Relaxed structures: CuInSnO4

Hydrostatic pressure was applied to CuInSnO4. The atoms and the lattice relaxed at each pressure.

CuInSnO4 (Pmc21), unstable to distortion according to a learned potential, relaxed in r2SCAN (VASP):
{"group": "Pmc2_1", "cell": {"a": 3.188, "b": 9.771, "c": 5.395}, "sites": [["Cu", "2b", 0.5, 0.4542, 0.0409], ["In", "2b", 0.5, 0.0766, 0.9408], ["O", "2a", 0, 0.0529, 0.6576], ["O", "2a", 0, 0.4391, 0.316], ["O", "2b", 0.5, 0.1719, 0.2931], ["O", "2b", 0.5, 0.2804, 0.7538], ["Sn", "2a", 0, 0.2603, 0.4977]]}

CuInSnO4 (Pmc21), at 2.5 GPa, relaxed in r2SCAN (VASP):
{"group": "Pmc2_1", "cell": {"a": 3.177, "b": 9.652, "c": 5.376}, "sites": [["Cu", "2b", 0.5, 0.4516, 0.0381], ["In", "2b", 0.5, 0.0763, 0.9423], ["O", "2a", 0, 0.0529, 0.6581], ["O", "2a", 0, 0.4409, 0.3112], ["O", "2b", 0.5, 0.1726, 0.2949], ["O", "2b", 0.5, 0.282, 0.7565], ["Sn", "2a", 0, 0.2624, 0.499]]}

CuInSnO4 (Pmc21), at 2.5 GPa, relaxed in PBEsol (VASP):
{"group": "Pmc2_1", "cell": {"a": 3.182, "b": 9.584, "c": 5.355}, "sites": [["Cu", "2b", 0.5, 0.4521, 0.0331], ["In", "2b", 0.5, 0.0757, 0.9441], ["O", "2a", 0, 0.0539, 0.6614], ["O", "2a", 0, 0.4427, 0.2994], ["O", "2b", 0.5, 0.172, 0.2986], ["O", "2b", 0.5, 0.2847, 0.7623], ["Sn", "2a", 0, 0.2651, 0.5009]]}

CuInSnO4 (Pmc21), at 5 GPa, relaxed in r2SCAN (VASP):
{"group": "Pmc2_1", "cell": {"a": 3.165, "b": 9.554, "c": 5.361}, "sites": [["Cu", "2b", 0.5, 0.4507, 0.0373], ["In", "2b", 0.5, 0.0761, 0.9432], ["O", "2a", 0, 0.0527, 0.6578], ["O", "2a", 0, 0.4426, 0.3077], ["O", "2b", 0.5, 0.1734, 0.2959], ["O", "2b", 0.5, 0.2829, 0.7583], ["Sn", "2a", 0, 0.2641, 0.4999]]}

CuInSnO4 (Pmc21), at 5 GPa, relaxed in PBEsol (VASP):
{"group": "Pmc2_1", "cell": {"a": 3.17, "b": 9.475, "c": 5.343}, "sites": [["Cu", "2b", 0.5, 0.4512, 0.0328], ["In", "2b", 0.5, 0.0752, 0.9452], ["O", "2a", 0, 0.0534, 0.6607], ["O", "2a", 0, 0.4446, 0.2957], ["O", "2b", 0.5, 0.1731, 0.2994], ["O", "2b", 0.5, 0.2852, 0.7643], ["Sn", "2a", 0, 0.267, 0.5019]]}

CuInSnO4 (Pmc21), at 7.5 GPa, relaxed in r2SCAN (VASP):
{"group": "Pmc2_1", "cell": {"a": 3.155, "b": 9.457, "c": 5.348}, "sites": [["Cu", "2b", 0.5, 0.4496, 0.0369], ["In", "2b", 0.5, 0.0758, 0.9439], ["O", "2a", 0, 0.0525, 0.6576], ["O", "2a", 0, 0.4444, 0.3045], ["O", "2b", 0.5, 0.1742, 0.2966], ["O", "2b", 0.5, 0.2837, 0.7597], ["Sn", "2a", 0, 0.2658, 0.5007]]}

CuInSnO4 (Pmc21), at 7.5 GPa, relaxed in PBEsol (VASP):
{"group": "Pmc2_1", "cell": {"a": 3.159, "b": 9.371, "c": 5.333}, "sites": [["Cu", "2b", 0.5, 0.4507, 0.0325], ["In", "2b", 0.5, 0.0748, 0.9462], ["O", "2a", 0, 0.053, 0.6603], ["O", "2a", 0, 0.4463, 0.2917], ["O", "2b", 0.5, 0.1742, 0.3003], ["O", "2b", 0.5, 0.2855, 0.7661], ["Sn", "2a", 0, 0.2689, 0.503]]}

CuInSnO4 (Pmc21), at 10 GPa, relaxed in r2SCAN (VASP):
{"group": "Pmc2_1", "cell": {"a": 3.146, "b": 9.362, "c": 5.338}, "sites": [["Cu", "2b", 0.5, 0.4483, 0.0369], ["In", "2b", 0.5, 0.0755, 0.9446], ["O", "2a", 0, 0.0523, 0.6573], ["O", "2a", 0, 0.4461, 0.3015], ["O", "2b", 0.5, 0.1751, 0.2973], ["O", "2b", 0.5, 0.2842, 0.7609], ["Sn", "2a", 0, 0.2674, 0.5015]]}

CuInSnO4 (Pmc21), at 10 GPa, relaxed in PBEsol (VASP):
{"group": "Pmc2_1", "cell": {"a": 3.149, "b": 9.276, "c": 5.323}, "sites": [["Cu", "2b", 0.5, 0.4503, 0.0321], ["In", "2b", 0.5, 0.0744, 0.9472], ["O", "2a", 0, 0.0527, 0.66], ["O", "2a", 0, 0.448, 0.2881], ["O", "2b", 0.5, 0.1754, 0.301], ["O", "2b", 0.5, 0.2857, 0.7676], ["Sn", "2a", 0, 0.2707, 0.5039]]}
